Tetragonal Hg2GeTe4 from first principles

The starting structure is a calculated one, made by putting other elements into a structure from the Materials Project or the Crystallography Open Database and relaxing it with the learned potential PET-OMat.

We optimised the atoms and lattice with plane-wave HSE06 in VASP, keeping the symmetry. For comparison we relaxed it with r2SCAN (VASP) and the machine-learned potential MACE-MPA-0.

Computing times, on virtual CPUs of a shared Intel Xeon server
Method | k-points | One run
HSE06 (VASP) | 3×3×3 | 5.1 min on 8 CPUs
r2SCAN (VASP) | 6×6×6 | 4.3 min on 2 CPUs
mBJ (VASP) | 6×6×6 | 5.2 min on 2 CPUs
Hartree-Fock (VASP) | 3×3×3 | 20 min on 8 CPUs
MACE-MPA-0 | n/a | under 1 s on 1 CPU
One run is the wall time to compute the 7-atom cell from scratch, at fixed geometry with those k-points, plus any analysis of its bands, orbitals and charges, which differs between methods. Semilocal runs correct the energies, forces and stresses of HSE06 (VASP) and Hartree-Fock (VASP) for a coarse k-mesh, and a single run's time leaves them out.

Spin-orbit coupling is left out of the properties listed below, though the crystal holds Hg and Te. The HSE06 k-mesh is coarse, which can put its gap about 0.05 eV off.

{"space_group": "I-4 (No. 82)", "abc_angstrom": [6.159, 6.159, 12.351], "angles": [90, 90, 90], "sites": [["Ge", "2b", 0, 0, 0.5], ["Te", "8g", 0.2014, 0.2611, 0.3678], ["Hg", "2a", 0, 0, 0], ["Hg", "2d", 0.5, 0, 0.25]]}

Band gap (eV): HSE06 gives 0.83, r2SCAN gives 0.43
Formation energy (eV/atom): HSE06 gives −0.191, r2SCAN gives −0.145, MACE-MPA-0 gives −0.137
Volume per atom (Å³): HSE06 gives 33.46, r2SCAN gives 33.60, MACE-MPA-0 gives 34.97
Bulk modulus (GPa): MACE-MPA-0 gives 20

In HSE06 the gap is direct; the valence edge is mainly Te p; the conduction edge is mainly Te p, Te s and Hg s. Hartree-Fock typically makes a semiconductor's gap 5.9 eV too wide. Hartree-Fock in the program VASP disagrees on the band gap, giving 6.02 eV. PBEsol in the program VASP disagrees on the band gap, giving 0.00 eV.

The measured band gap is 0.4 eV (Qu et al., 2021), while HSE06 gives 0.83 eV. The measured hole mass is 0.21 m_e at 323 K (Qu et al., 2021; it may not be a mean over directions), while r2SCAN gives 0.14 m_e.

At 0 K, MACE-MPA-0 finds no imaginary vibration in a supercell of 56 atoms.